Relaxed structures: RuCu4Al5

One point defect at a time was put into RuCu4Al5: Ru-on-Al antisite (next to 5 Al, 5 Cu and 1 Ru); Al vacancy (next to 5 Al, 4 Cu and 2 Ru); Cu vacancy (next to 6 Al, 3 Cu and 1 Ru). The perfect cell has 30 atoms. Its lattice was held, and the atoms relaxed.

RuCu4Al5 (Cm), relaxed in r2SCAN:
{"group": "Cm", "cell": {"a": 12.153, "b": 4.077, "c": 6.709, "beta": 123.0}, "sites": [["Al", "2a", 0.0022, 0.5, 0.5173], ["Al", "2a", 0.1234, 0.5, 0.2417], ["Al", "2a", 0.1652, 0, 0.8522], ["Al", "2a", 0.3433, 0.5, 0.1371], ["Al", "2a", 0.3763, 0, 0.7791], ["Cu", "2a", 0.008, 0, 0.9945], ["Cu", "2a", 0.0891, 0, 0.4243], ["Cu", "2a", 0.2584, 0, 0.2984], ["Cu", "2a", 0.3943, 0.5, 0.5467], ["Ru", "2a", 0.2398, 0.5, 0.7088]]}

RuCu4Al5 (Cm), relaxed in PBEsol:
{"group": "Cm", "cell": {"a": 12.129, "b": 4.067, "c": 6.697, "beta": 123.02}, "sites": [["Al", "2a", 0.0015, 0.5, 0.5159], ["Al", "2a", 0.1232, 0.5, 0.2406], ["Al", "2a", 0.1647, 0, 0.8531], ["Al", "2a", 0.3448, 0.5, 0.138], ["Al", "2a", 0.3764, 0, 0.7797], ["Cu", "2a", 0.008, 0, 0.9941], ["Cu", "2a", 0.0908, 0, 0.4257], ["Cu", "2a", 0.2584, 0, 0.2983], ["Cu", "2a", 0.3929, 0.5, 0.5461], ["Ru", "2a", 0.2393, 0.5, 0.7086]]}

A neutral Ru-on-Al antisite (next to 5 Al, 5 Cu and 1 Ru) in RuCu4Al5 (Cm), 30-atom cell, relaxed in r2SCAN:
30
Lattice="3.8183 0 -5.5166 -6.074 -6.1162 -0.1795 -6.074 6.1162 -0.1795" pbc="T T T"
Al -4.688 -2.105 -5
Ru -4.871 2.039 -4.984
Al 1.386 0.067 -4.82
Al -1.533 -4.077 -4.326
Al -1.639 -0.005 -4.334
Al -1.639 4.083 -4.334
Cu -6.359 -0.033 -4.103
Cu -0.222 2.039 -3.956
Cu -0.285 -2.006 -3.924
Cu -8.883 0.011 -3.481
Cu -2.715 2.039 -3.355
Cu -2.809 -2.05 -3.301
Al -4.167 0.094 -3.045
Al -4.167 3.983 -3.045
Al -4.2 -4.077 -2.855
Cu -5.576 -2.007 -2.697
Cu -5.694 2.039 -2.592
Cu 0.498 -0.032 -2.517
Ru -8.127 -2.047 -1.889
Ru -8.164 2.039 -1.823
Ru -2.053 0.009 -1.709
Al -6.74 -4.077 -1.466
Al -6.742 -0.012 -1.401
Al -6.742 4.09 -1.401
Al -9.58 -0.049 -1.059
Al -3.539 2.039 -0.98
Al -3.506 -1.99 -0.88
Cu -12.049 0.011 -0.376
Cu -5.975 -2.05 -0.197
Cu -5.967 2.039 -0.186

A neutral Ru-on-Al antisite (next to 5 Al, 5 Cu and 1 Ru) in RuCu4Al5 (Cm), 30-atom cell, relaxed in PBEsol:
30
Lattice="3.8123 0 -5.5062 -6.0619 -6.1009 -0.1773 -6.0619 6.1009 -0.1773" pbc="T T T"
Al -4.662 -2.108 -4.985
Ru -4.837 2.034 -4.957
Al 1.4 0.074 -4.808
Al -1.533 -4.067 -4.329
Al -1.623 -0.008 -4.329
Al -1.623 4.075 -4.329
Cu -6.349 -0.023 -4.088
Cu -0.211 2.034 -3.957
Cu -0.287 -2.01 -3.911
Cu -8.856 0.013 -3.461
Cu -2.794 -2.046 -3.283
Cu -2.671 2.034 -3.335
Al -4.155 0.105 -3.065
Al -4.155 3.962 -3.065
Al -4.2 -4.067 -2.844
Cu -5.578 -1.997 -2.695
Cu -5.703 2.034 -2.585
Cu 0.484 -0.037 -2.517
Ru -8.118 -2.037 -1.886
Ru -8.153 2.034 -1.819
Ru -2.056 0.003 -1.708
Al -6.732 -4.067 -1.462
Al -6.729 -0.011 -1.385
Al -6.729 4.079 -1.385
Al -9.569 -0.043 -1.043
Al -3.551 2.034 -0.981
Al -3.507 -1.99 -0.866
Cu -12.026 0.012 -0.374
Cu -5.964 -2.046 -0.196
Cu -5.967 2.034 -0.181

A neutral Al vacancy (next to 5 Al, 4 Cu and 2 Ru) in RuCu4Al5 (Cm), 30-atom cell, relaxed in r2SCAN:
29
Lattice="3.8183 0 -5.5166 -6.074 -6.1162 -0.1795 -6.074 6.1162 -0.1795" pbc="T T T"
Cu -2.085 -2.039 -5.69
Al -4.807 2.237 -5.143
Al -4.644 -2.039 -4.97
Al 1.267 -0.198 -4.964
Al -1.661 -4.074 -4.333
Al -1.661 -0.003 -4.333
Al -1.688 4.077 -4.313
Cu -6.371 0.004 -4.104
Cu -0.308 -2.039 -3.85
Cu -0.297 2.035 -3.924
Cu -8.981 -0.011 -3.573
Cu -2.907 2.05 -3.393
Cu -2.783 -2.039 -3.18
Cu -5.641 -2.039 -2.771
Cu -5.528 2.002 -2.768
Al -4.237 4.077 -2.78
Al -4.17 -4.008 -2.695
Al -4.17 -0.069 -2.695
Cu 0.546 0.036 -2.589
Ru -8 1.877 -1.959
Ru -8.114 -2.039 -1.875
Ru -1.926 0.162 -1.78
Al -6.644 -4.018 -1.395
Al -6.644 -0.06 -1.395
Al -6.995 4.077 -1.434
Al -9.543 -0.006 -1.106
Al -3.469 2.045 -0.926
Cu -12.017 -0.041 -0.432
Cu -5.943 2.079 -0.252

A neutral Al vacancy (next to 5 Al, 4 Cu and 2 Ru) in RuCu4Al5 (Cm), 30-atom cell, relaxed in PBEsol:
29
Lattice="3.8123 0 -5.5062 -6.0619 -6.1009 -0.1773 -6.0619 6.1009 -0.1773" pbc="T T T"
Al -4.788 2.259 -5.137
Al -4.598 -2.034 -4.951
Al 1.274 -0.225 -4.96
Al -1.664 -4.067 -4.33
Al -1.664 -0.001 -4.33
Al -1.69 4.067 -4.31
Cu -6.363 0.006 -4.089
Cu -0.297 -2.034 -3.856
Cu -0.301 2.028 -3.911
Cu -8.967 -0.01 -3.555
Cu -2.905 2.044 -3.378
Cu -2.752 -2.034 -3.169
Cu -5.649 -2.034 -2.772
Cu -5.523 1.993 -2.766
Al -4.24 4.067 -2.759
Al -4.166 -3.983 -2.678
Al -4.166 -0.084 -2.678
Cu 0.539 0.041 -2.589
Ru -7.982 1.867 -1.96
Ru -8.104 -2.034 -1.871
Ru -1.92 0.167 -1.782
Al -6.632 -4.004 -1.385
Al -6.632 -0.063 -1.385
Al -6.982 4.067 -1.435
Al -9.528 -0.006 -1.086
Al -3.466 2.04 -0.908
Cu -11.994 -0.041 -0.431
Cu -5.932 2.075 -0.254
Cu -5.858 -2.034 -0.188

A neutral Cu vacancy (next to 6 Al, 3 Cu and 1 Ru) in RuCu4Al5 (Cm), 30-atom cell, relaxed in r2SCAN:
29
Lattice="3.8183 0 -5.5166 -6.074 -6.1162 -0.1795 -6.074 6.1162 -0.1795" pbc="T T T"
Al -4.732 -2.025 -5.007
Al -4.732 2.025 -5.007
Al 1.52 0 -4.846
Al -1.671 0 -4.357
Al -1.677 -4.121 -4.34
Al -1.677 4.121 -4.34
Cu -6.324 0 -4.128
Cu -0.29 -2.038 -3.925
Cu -0.29 2.038 -3.925
Cu -8.817 0 -3.495
Cu -2.825 -2.048 -3.336
Cu -2.825 2.048 -3.336
Al -4.207 0 -2.852
Al -4.206 -4.101 -2.839
Al -4.206 4.101 -2.839
Cu -5.616 -2.043 -2.708
Cu -5.616 2.043 -2.708
Cu 0.453 0 -2.552
Ru -8.112 -2.062 -1.886
Ru -8.112 2.062 -1.886
Ru -2.053 0 -1.743
Al -6.706 -4.152 -1.387
Al -6.747 0 -1.439
Al -6.706 4.152 -1.387
Al -9.636 0 -1.105
Al -3.495 -2.014 -0.928
Al -3.495 2.014 -0.928
Cu -5.958 -2.084 -0.21
Cu -5.958 2.084 -0.21

A neutral Cu vacancy (next to 6 Al, 3 Cu and 1 Ru) in RuCu4Al5 (Cm), 30-atom cell, relaxed in PBEsol:
29
Lattice="3.8123 0 -5.5062 -6.0619 -6.1009 -0.1773 -6.0619 6.1009 -0.1773" pbc="T T T"
Al -4.702 -2.02 -4.99
Al -4.702 2.02 -4.99
Al 1.566 0 -4.833
Al -1.657 0 -4.353
Al -1.674 -4.121 -4.343
Al -1.674 4.121 -4.343
Cu -6.305 0 -4.118
Cu -0.291 -2.041 -3.918
Cu -0.291 2.041 -3.918
Cu -8.781 0 -3.458
Cu -2.801 -2.043 -3.32
Cu -2.801 2.043 -3.32
Al -4.2 -4.087 -2.844
Al -4.205 0 -2.85
Al -4.2 4.087 -2.844
Cu -5.622 -2.037 -2.705
Cu -5.622 2.037 -2.705
Cu 0.439 0 -2.56
Ru -8.099 -2.064 -1.88
Ru -8.099 2.064 -1.88
Ru -2.057 0 -1.744
Al -6.687 -4.152 -1.376
Al -6.749 0 -1.43
Al -6.687 4.152 -1.376
Al -9.657 0 -1.092
Al -3.499 -2.005 -0.918
Al -3.499 2.005 -0.918
Cu -5.947 -2.077 -0.211
Cu -5.947 2.077 -0.211
